Relaxed structures: AcCd2BiO6

In AcCd2BiO6, one Cd atom in 6 (site 2 of 2) was replaced by Ga, Ag or Au. All runs used one cell of 30 atoms, in which the atoms and the lattice relaxed.

AcCd2BiO6 (R3), relaxed in r2SCAN (our DFT code):
{"group": "R3", "cell": {"a": 5.846, "c": 15.443}, "sites": [["Ac", "3a", 0, 0, 0.5158], ["Bi", "3a", 0, 0, 0.0002], ["Cd", "3a", 0, 0, 0.296], ["Cd", "3a", 0, 0, 0.7872], ["O", "9b", 0.0035, 0.3619, 0.7327], ["O", "9b", 0.0238, 0.7383, 0.9091]]}

AcCd2BiO6 (R3), relaxed in SG4 (VASP):
{"group": "R3", "cell": {"a": 5.837, "c": 15.441}, "sites": [["Ac", "3a", 0, 0, 0.5139], ["Bi", "3a", 0, 0, 0.0002], ["Cd", "3a", 0, 0, 0.2953], ["Cd", "3a", 0, 0, 0.7869], ["O", "9b", 0.0012, 0.3628, 0.7337], ["O", "9b", 0.0193, 0.7342, 0.9091]]}

AcCd2BiO6 (R3), relaxed in r2SCAN+D3(BJ) (our DFT code):
{"group": "R3", "cell": {"a": 5.833, "c": 15.354}, "sites": [["Ac", "3a", 0, 0, 0.4835], ["Bi", "3a", 0, 0, 0.9996], ["Cd", "3a", 0, 0, 0.2129], ["Cd", "3a", 0, 0, 0.704], ["O", "9b", 0.0282, 0.3363, 0.6005], ["O", "9b", 0.0726, 0.6917, 0.7579]]}

AcCd2BiO6 (R3), relaxed in HSE06 (our DFT code):
{"group": "R3", "cell": {"a": 5.825, "c": 15.472}, "sites": [["Ac", "3a", 0, 0, 0.486], ["Bi", "3a", 0, 0, 0.0001], ["Cd", "3a", 0, 0, 0.2136], ["Cd", "3a", 0, 0, 0.7052], ["O", "9b", 0.032, 0.3403, 0.6004], ["O", "9b", 0.0691, 0.686, 0.7564]]}

Ga substituting for Cd (site 2 of 2) in AcCd2BiO6 (R3), 1 in 6, spin-polarized, relaxed in r2SCAN (our DFT code):
30
Lattice="-5.7783 0 0 2.8892 -5.0042 0 0 0 15.3874" pbc="T T T"
Bi 0 0 0.106
O -3.667 -3.31 1.103
O -1.079 -1.521 1.103
O -3.922 -0.173 1.103
Cd 0 -3.336 1.844
Ac -2.889 -1.668 3.04
O 1.174 -4.569 3.704
O -1.655 -3.737 3.704
O 0.48 -1.703 3.704
Ga 0 0 4.617
Bi 0 -3.336 5.148
O -3.605 -3.529 5.926
O -0.92 -1.357 5.926
O -4.143 -0.118 5.926
Cd -2.889 -1.668 6.931
Ac 0 0 7.941
O -1.929 -2.931 8.776
O -4.463 -1.868 8.776
O -2.275 -0.205 8.776
Cd 0 -3.336 9.746
Bi -2.889 -1.668 10.207
O -3.892 -3.208 11.251
O -1.054 -1.767 11.251
O -3.721 -0.029 11.251
Cd 0 0 12.2
Ac 0 -3.336 13.085
O -2.18 -3.581 14.058
O -4.901 -1.326 14.058
O -1.587 -0.097 14.058
Cd -2.889 -1.668 14.936

Ga substituting for Cd (site 2 of 2) in AcCd2BiO6 (R3), 1 in 6, spin-polarized, relaxed in PBEsol (our DFT code):
30
Lattice="-5.7617 0 0 2.8809 -4.9898 0 0 0 15.3485" pbc="T T T"
Bi 0 0 0.109
O -3.654 -3.286 1.113
O -1.089 -1.522 1.113
O -3.9 -0.182 1.113
Cd 0 -3.327 1.829
Ac -2.881 -1.663 3.004
O 1.166 -4.57 3.688
O -1.66 -3.714 3.688
O 0.494 -1.695 3.688
Ga 0 0 4.602
Bi 0 -3.327 5.131
O -3.609 -3.526 5.929
O -0.904 -1.362 5.929
O -4.13 -0.101 5.929
Cd -2.881 -1.663 6.907
Ac 0 0 7.908
O -1.929 -2.935 8.753
O -4.458 -1.852 8.753
O -2.255 -0.203 8.753
Cd 0 -3.327 9.708
Bi -2.881 -1.663 10.187
O -3.895 -3.203 11.237
O -1.041 -1.771 11.237
O -3.707 -0.015 11.237
Cd 0 0 12.167
Ac 0 -3.327 13.028
O -2.16 -3.568 14.023
O -4.891 -1.335 14.023
O -1.591 -0.086 14.023
Cd -2.881 -1.663 14.884

Ga substituting for Cd (site 2 of 2) in AcCd2BiO6 (R3), 1 in 6, spin-polarized, relaxed in r2SCAN+D3(BJ) (our DFT code):
30
Lattice="-5.7637 0 0 2.8819 -4.9915 0 0 0 15.2988" pbc="T T T"
Bi 0 0 0.113
O -3.657 -3.298 1.101
O -1.079 -1.518 1.101
O -3.91 -0.175 1.101
Cd 0 -3.328 1.837
Ac -2.882 -1.664 3.038
O 1.172 -4.551 3.677
O -1.646 -3.731 3.677
O 0.473 -1.701 3.677
Ga 0 0 4.584
Bi 0 -3.328 5.126
O -3.591 -3.519 5.887
O -0.92 -1.35 5.887
O -4.134 -0.122 5.887
Cd -2.882 -1.664 6.89
Ac 0 0 7.903
O -1.918 -2.919 8.716
O -4.451 -1.871 8.716
O -2.277 -0.202 8.716
Cd 0 -3.328 9.693
Bi -2.882 -1.664 10.148
O -3.882 -3.202 11.186
O -1.05 -1.761 11.186
O -3.714 -0.028 11.186
Cd 0 0 12.132
Ac 0 -3.328 13.019
O -2.179 -3.571 13.976
O -4.885 -1.319 13.976
O -1.582 -0.102 13.976
Cd -2.882 -1.664 14.852

Ag substituting for Cd (site 2 of 2) in AcCd2BiO6 (R3), 1 in 6, spin-polarized, relaxed in r2SCAN (our DFT code):
30
Lattice="-5.8445 0 0 2.9223 -5.0615 0 0 0 15.4083" pbc="T T T"
Bi 0 0 0.022
O -3.728 -3.377 1.03
O -1.056 -1.54 1.03
O -3.983 -0.145 1.03
Cd 0 -3.374 1.824
Ac -2.922 -1.687 2.865
O 0.945 -4.656 3.698
O -1.582 -3.552 3.698
O 0.637 -1.915 3.698
Ag 0 0 4.616
Bi 0 -3.374 5.113
O -0.999 -4.931 6.135
O 1.847 -3.461 6.135
O -0.848 -1.731 6.135
Cd -2.922 -1.687 7.021
Ac 0 0 7.901
O -2.028 -3.024 8.871
O -4.527 -1.793 8.871
O -2.212 -0.245 8.871
Cd 0 -3.374 9.697
Bi -2.922 -1.687 10.281
O -3.962 -3.228 11.293
O -1.068 -1.817 11.293
O -3.737 -0.016 11.293
Cd 0 0 12.14
Ac 0 -3.374 13.094
O -2.223 -3.62 14.02
O -4.945 -1.326 14.02
O -1.598 -0.116 14.02
Cd -2.922 -1.687 14.851

Ag substituting for Cd (site 2 of 2) in AcCd2BiO6 (R3), 1 in 6, spin-polarized, relaxed in PBEsol (our DFT code):
30
Lattice="-5.82 0 0 2.91 -5.0402 0 0 0 15.3846" pbc="T T T"
Bi 0 0 0.032
O -3.71 -3.344 1.045
O -1.069 -1.541 1.045
O -3.951 -0.155 1.045
Cd 0 -3.36 1.814
Ac -2.91 -1.68 2.845
O 0.96 -4.644 3.69
O -1.592 -3.55 3.69
O 0.632 -1.887 3.69
Ag 0 0 4.638
Bi 0 -3.36 5.103
O -1.024 -4.921 6.125
O 1.864 -3.467 6.125
O -0.84 -1.693 6.125
Cd -2.91 -1.68 7.001
Ac 0 0 7.893
O -2.013 -3.014 8.843
O -4.514 -1.79 8.843
O -2.203 -0.236 8.843
Cd 0 -3.36 9.679
Bi -2.91 -1.68 10.264
O -3.956 -3.226 11.279
O -1.048 -1.813 11.279
O -3.726 -0.001 11.279
Cd 0 0 12.127
Ac 0 -3.36 13.051
O -2.2 -3.6 14
O -4.928 -1.335 14
O -1.602 -0.105 14
Cd -2.91 -1.68 14.825

Ag substituting for Cd (site 2 of 2) in AcCd2BiO6 (R3), 1 in 6, spin-polarized, relaxed in r2SCAN+D3(BJ) (our DFT code):
30
Lattice="-5.8303 0 0 2.9151 -5.0491 0 0 0 15.3201" pbc="T T T"
Bi 0 0 0.028
O -3.718 -3.365 1.027
O -1.057 -1.538 1.027
O -3.97 -0.146 1.027
Cd 0 -3.366 1.808
Ac -2.915 -1.683 2.863
O 0.951 -4.638 3.668
O -1.577 -3.553 3.668
O 0.626 -1.907 3.668
Ag 0 0 4.59
Bi 0 -3.366 5.083
O -0.997 -4.922 6.097
O 1.846 -3.451 6.097
O -0.849 -1.725 6.097
Cd -2.915 -1.683 6.979
Ac 0 0 7.863
O -2.02 -3.013 8.817
O -4.515 -1.794 8.817
O -2.211 -0.242 8.817
Cd 0 -3.366 9.643
Bi -2.915 -1.683 10.226
O -3.954 -3.222 11.23
O -1.063 -1.813 11.23
O -3.728 -0.014 11.23
Cd 0 0 12.069
Ac 0 -3.366 13.03
O -2.223 -3.609 13.937
O -4.929 -1.319 13.937
O -1.593 -0.121 13.937
Cd -2.915 -1.683 14.768

Au substituting for Cd (site 2 of 2) in AcCd2BiO6 (R3), 1 in 6, relaxed in r2SCAN (our DFT code):
30
Lattice="-5.9503 0.0705 -0.0665 3.036 -5.0258 0.0181 0.1762 0.0457 15.5994" pbc="T T T"
O -3.752 -3.288 0.918
O -4.115 -0.137 0.91
O -1.081 -1.557 1.039
Cd 0.021 -3.35 1.653
Ac -2.993 -1.648 2.811
O 0.769 -4.407 3.45
O -1.833 -3.493 3.932
O 0.697 -1.524 3.858
Au 3.04 -4.996 4.913
Bi 0.066 -3.337 5.159
O -3.71 -3.451 6.015
O -0.822 -1.379 6.084
O -0.724 -4.78 6.528
Cd -2.818 -1.618 7.088
Ac -5.763 0.056 8.05
O -1.827 -2.886 8.912
O -4.376 -1.759 8.908
O -2.036 -0.168 9.07
Cd 0.162 -3.313 9.817
Bi -2.786 -1.631 10.375
O -3.833 -3.155 11.379
O -0.923 -1.8 11.412
O -3.7 0.011 11.371
Cd 0.136 -0.001 12.299
Ac 0.18 -3.376 13.195
O -2.059 -3.528 14.113
O -4.911 -1.27 14.112
O -1.48 -0.084 14.194
Cd -2.861 -1.629 14.949
Bi 0.146 0.004 15.585

Au substituting for Cd (site 2 of 2) in AcCd2BiO6 (R3), 1 in 6, relaxed in PBEsol (our DFT code):
30
Lattice="-5.9267 0.065 -0.0657 3.0197 -5.0012 0.0102 0.1739 0.0692 15.6028" pbc="T T T"
O -3.734 -3.27 0.915
O -4.089 -0.164 0.916
O -1.082 -1.564 1.057
Cd 0.025 -3.351 1.612
Ac -2.991 -1.639 2.775
O 0.753 -4.384 3.423
O 0.728 -1.484 3.897
O -1.863 -3.444 3.957
Au 3.023 -4.954 4.938
Bi 0.063 -3.311 5.146
O -3.72 -3.438 6.042
O -0.795 -1.372 6.108
O -0.73 -4.733 6.544
Cd -2.808 -1.596 7.078
Ac -5.74 0.07 8.045
O -1.821 -2.86 8.9
O -4.364 -1.73 8.902
O -2.013 -0.142 9.074
Cd 0.158 -3.277 9.801
Bi -2.777 -1.61 10.374
O -3.833 -3.134 11.387
O -0.909 -1.785 11.418
O -3.692 0.037 11.376
Cd 0.135 0.013 12.295
Ac 0.174 -3.347 13.16
O -2.044 -3.498 14.103
O -4.901 -1.271 14.107
O -1.492 -0.061 14.197
Cd -2.857 -1.613 14.932
Bi 0.142 0.015 15.582

Au substituting for Cd (site 2 of 2) in AcCd2BiO6 (R3), 1 in 6, relaxed in SG4 (VASP):
30
Lattice="-5.9369 0.0645 -0.0641 3.0244 -5.0092 0.0095 0.1696 0.0689 15.6251" pbc="T T T"
O -3.733 -3.279 0.927
O -4.105 -0.176 0.927
O -1.094 -1.558 1.059
Cd 0.021 -3.359 1.612
Ac -2.997 -1.644 2.78
O 0.755 -4.405 3.434
O 0.734 -1.492 3.898
O -1.863 -3.45 3.956
Au 3.033 -4.964 4.937
Bi 0.064 -3.317 5.148
O -3.727 -3.446 6.041
O -0.791 -1.376 6.108
O -0.732 -4.721 6.563
Cd -2.812 -1.596 7.09
Ac -5.753 0.071 8.043
O -1.842 -2.875 8.916
O -4.379 -1.718 8.916
O -2.004 -0.151 9.087
Cd 0.154 -3.284 9.815
Bi -2.787 -1.613 10.388
O -3.851 -3.13 11.406
O -0.925 -1.797 11.441
O -3.693 0.036 11.396
Cd 0.13 0.014 12.313
Ac 0.169 -3.351 13.174
O -2.039 -3.509 14.131
O -4.926 -1.28 14.134
O -1.5 -0.045 14.221
Cd -2.866 -1.615 14.958
Bi 0.137 0.015 15.606

Au substituting for Cd (site 2 of 2) in AcCd2BiO6 (R3), 1 in 6, relaxed in r2SCAN+D3(BJ) (our DFT code):
30
Lattice="-5.938 0.0751 -0.0615 3.0336 -5.0195 0.0221 0.1642 0.0255 15.4558" pbc="T T T"
Bi -0.03 -0.031 0.004
O -3.749 -3.27 0.934
O -4.102 -0.123 0.922
O -1.087 -1.548 1.037
Cd 0.017 -3.329 1.679
Ac -2.975 -1.645 2.818
O 0.803 -4.411 3.443
O 0.673 -1.553 3.781
O -1.79 -3.518 3.862
Au 3.042 -5.005 4.837
Bi 0.076 -3.339 5.128
O -3.68 -3.443 5.938
O -0.841 -1.377 6.003
O -0.727 -4.791 6.466
Cd -2.816 -1.627 7.028
Ac -5.763 0.043 7.979
O -1.829 -2.891 8.825
O -4.379 -1.774 8.821
O -2.048 -0.182 8.979
Cd 0.151 -3.324 9.734
Bi -2.793 -1.641 10.289
O -3.842 -3.163 11.282
O -0.934 -1.814 11.316
O -3.709 0.002 11.269
Cd 0.121 -0.014 12.19
Ac 0.168 -3.383 13.105
O -2.072 -3.528 13.994
O -4.905 -1.266 13.989
O -1.483 -0.101 14.063
Cd -2.866 -1.633 14.826

Au substituting for Cd (site 2 of 2) in AcCd2BiO6 (R3), 1 in 6, relaxed in HSE06 (our DFT code):
30
Lattice="-5.9305 0.061 -0.0726 3.0183 -4.995 0.0081 0.1909 0.0865 15.7103" pbc="T T T"
O -3.725 -3.31 0.885
O -4.121 -0.164 0.879
O -1.051 -1.55 1.037
Cd 0.029 -3.367 1.589
Ac -3.002 -1.638 2.78
O 0.705 -4.373 3.439
O -1.876 -3.415 4.008
O 0.746 -1.457 3.952
Au 3.026 -4.929 4.986
Bi 0.054 -3.295 5.162
O -0.79 -1.356 6.146
O 2.204 -3.49 6.151
O -0.713 -4.708 6.573
Cd -2.806 -1.587 7.105
Ac -5.733 0.08 8.089
O -1.831 -2.858 9.001
O -4.349 -1.698 8.999
O -1.993 -0.142 9.172
Cd 0.17 -3.26 9.863
Bi -2.763 -1.597 10.437
O -3.79 -3.095 11.457
O -0.927 -1.763 11.49
O -3.657 0.014 11.459
Cd 0.156 0.024 12.366
Ac 0.189 -3.335 13.239
O -2.027 -3.506 14.2
O 1.024 -1.33 14.284
O -1.471 -0.044 14.309
Cd -2.845 -1.61 15.019
Bi 0.158 0.022 15.668
